Relaxed structures: NbSe2I2

Sheets with different numbers of (001) layers were taken from layered NbSe2I2, stacked as in the bulk. Indices refer to the conventional cell of the ordered crystal (C2/m). Each sheet stands free in vacuum, and its atoms and in-plane lattice relaxed.

NbSe2I2 (C2/m), relaxed in HSE06+D3 (VASP):
{"group": "C2/m", "cell": {"a": 7.119, "b": 11.995, "c": 7.612, "beta": 110.34}, "sites": [["I", "8j", 0.2315, 0.2042, 0.7706], ["Nb", "4g", 0, 0.121, 0], ["Se", "4i", 0.1286, 0, 0.3047], ["Se", "4i", 0.178, 0.5, 0.8784]]}

NbSe2I2 (C2/m), relaxed in rev-vdW-DF2 (Quantum ESPRESSO):
{"group": "C2/m", "cell": {"a": 7.153, "b": 12.076, "c": 7.445, "beta": 110.09}, "sites": [["I", "8j", 0.2348, 0.2033, 0.7639], ["Nb", "4g", 0, 0.1216, 0], ["Se", "4i", 0.127, 0, 0.315], ["Se", "4i", 0.1761, 0.5, 0.8759]]}

NbSe2I2 (C2/m), relaxed in r2SCAN+D3(BJ) (VASP):
{"group": "C2/m", "cell": {"a": 7.163, "b": 12.064, "c": 7.443, "beta": 110.08}, "sites": [["I", "8j", 0.2347, 0.2032, 0.7639], ["Nb", "4g", 0, 0.1211, 0], ["Se", "4i", 0.1277, 0, 0.3133], ["Se", "4i", 0.1783, 0.5, 0.875]]}

A sheet of NbSe2I2 (C2/m), 1 layer, relaxed in HSE06+D3 (VASP):
10
Lattice="6.9796 0.019 0 -3.3491 6.1236 0 0 0 17.4093" pbc="T T F"
Se 3.572 6.044 6.531
I 3.254 0.689 7.055
I -0.966 3.183 7.055
Se 2.628 4.446 7.846
Nb 5.73 0.758 8.705
Nb -2.099 5.385 8.705
Se 1.003 1.697 9.563
I 4.597 2.959 10.355
I 0.376 5.454 10.355
Se 0.058 0.098 10.878

A sheet of NbSe2I2 (C2/m), 1 layer, relaxed in rev-vdW-DF2 (Quantum ESPRESSO):
10
Lattice="7.0081 0.017 0 -3.3646 6.1476 0 0 0 17.4093" pbc="T T F"
Se 3.59 6.074 6.509
I 3.264 0.709 7.041
I -0.953 3.202 7.041
Se 2.627 4.444 7.846
Nb 5.744 0.764 8.705
Nb -2.101 5.401 8.705
Se 1.017 1.72 9.563
I 4.597 2.963 10.368
I 0.379 5.456 10.368
Se 0.054 0.091 10.901

A sheet of NbSe2I2 (C2/m), 1 layer, relaxed in r2SCAN+D3(BJ) (VASP):
10
Lattice="7.0157 0.0272 0 -3.3593 6.1592 0 0 0 17.4093" pbc="T T F"
Se 3.595 6.082 6.518
I 3.266 0.715 7.038
I -0.949 3.206 7.038
Se 2.646 4.476 7.844
Nb 5.758 0.771 8.705
Nb -2.101 5.416 8.705
Se 1.011 1.71 9.565
I 4.605 2.98 10.372
I 0.39 5.472 10.372
Se 0.062 0.105 10.891

A sheet of NbSe2I2 (C2/m), 2 layers, relaxed in HSE06+D3 (VASP):
20
Lattice="6.9768 0.0154 0 -3.3509 6.1194 0 0 0 24.3583" pbc="T T F"
Se 3.574 6.048 6.42
I 3.259 0.697 6.943
I -0.96 3.191 6.943
Se 2.629 4.449 7.735
Nb 5.733 0.765 8.593
Nb -2.095 5.391 8.593
Se 1.01 1.709 9.457
I 4.598 2.959 10.234
I 0.375 5.455 10.234
Se 0.065 0.109 10.768
Se 2.268 3.837 13.591
I 4.711 1.003 14.124
I -1.393 4.611 14.124
Se 1.323 2.238 14.902
Nb 3.576 3.197 15.765
Nb 1.076 4.675 15.765
Se 3.329 5.632 16.623
I 3.293 0.755 17.415
I -0.926 3.249 17.415
Se 2.384 4.034 17.938

A sheet of NbSe2I2 (C2/m), 2 layers, relaxed in rev-vdW-DF2 (Quantum ESPRESSO):
20
Lattice="7.0117 0.0126 0 -3.3701 6.1486 0 0 0 24.3583" pbc="T T F"
Se 3.592 6.077 6.475
I 3.268 0.714 7.008
I -0.951 3.207 7.008
Se 2.628 4.447 7.812
Nb 5.751 0.765 8.67
Nb -2.103 5.407 8.67
Se 1.021 1.727 9.537
I 4.596 2.954 10.324
I 0.371 5.45 10.324
Se 0.057 0.096 10.873
Se 2.286 3.867 13.485
I 4.758 1.023 14.034
I -1.399 4.662 14.034
Se 1.322 2.237 14.821
Nb 3.603 3.211 15.688
Nb 1.076 4.705 15.688
Se 3.356 5.678 16.546
I 3.293 0.757 17.35
I -0.925 3.25 17.35
Se 2.392 4.047 17.884

A sheet of NbSe2I2 (C2/m), 2 layers, relaxed in r2SCAN+D3(BJ) (VASP):
20
Lattice="7.0144 0.0214 0 -3.3638 6.1553 0 0 0 24.3583" pbc="T T F"
Se 3.593 6.079 6.482
I 3.267 0.72 7.003
I -0.945 3.209 7.003
Se 2.643 4.472 7.807
Nb 5.76 0.77 8.668
Nb -2.103 5.417 8.668
Se 1.013 1.715 9.541
I 4.602 2.967 10.322
I 0.38 5.463 10.322
Se 0.062 0.105 10.859
Se 2.286 3.868 13.499
I 4.76 1.027 14.036
I -1.396 4.666 14.036
Se 1.335 2.259 14.817
Nb 3.603 3.225 15.69
Nb 1.088 4.712 15.69
Se 3.356 5.678 16.551
I 3.293 0.764 17.356
I -0.918 3.253 17.356
Se 2.406 4.071 17.876
